Computed properties of WV3As4 (P-3m1)

WV3As4 was built from WMo3N4 (P-3m1; itself made from MoN by substitution) by replacing Mo by V, then replacing N by As.

Method
Structure relaxed by PBEsol in the program VASP. Relaxed separately: the machine-learned potential PET-MAD-S 1.6.

Computing times, on virtual CPUs of a shared server
Method | k-points | One run
PBEsol (VASP) | 13×13×3 | 4.2 min on 1 CPU
PET-MAD-S 1.6 | n/a | under 1 s on 1 CPU
One run is the wall time to compute the 8-atom cell from scratch, at fixed geometry with those k-points, plus any analysis of its bands, orbitals and charges, which differs between methods.

The density of states is a broadened average over interpolated bands, and can be 20% or more from the value at the Fermi level itself.

Structure
The crystal is trigonal (P-3m1). Its primitive cell in JSON:
{"lattice_angstrom": [[1.6166, -2.8, 0.0], [1.6166, 2.8, 0.0], [0.0, 0.0, 13.2189]], "species": ["As", "As", "As", "As", "V", "V", "V", "W"], "fractional": [[0.6667, 0.3333, 0.368], [0.3333, 0.6667, 0.632], [0.3333, 0.6667, 0.8766], [0.6667, 0.3333, 0.1234], [0.0, 0.0, 0.2468], [0.0, 0.0, 0.7532], [0.0, 0.0, 0.0], [0.0, 0.0, 0.5]]}

Properties
Property | Method and value
Formation energy (eV/atom) | PBEsol gives −0.379, PET-MAD-S 1.6 gives −0.378
Volume per atom (Å³) | PBEsol gives 14.96, PET-MAD-S 1.6 gives 15.25
Bulk modulus (GPa) | PET-MAD-S 1.6 gives 161
Density of states at E_F (states/eV per atom) | PBEsol gives 0.54

It has no band gap in PBEsol, and the states at the Fermi level are mainly V d.

Stability
At 0 K, PET-MAD-S 1.6 finds no imaginary vibration in a supercell of 32 atoms.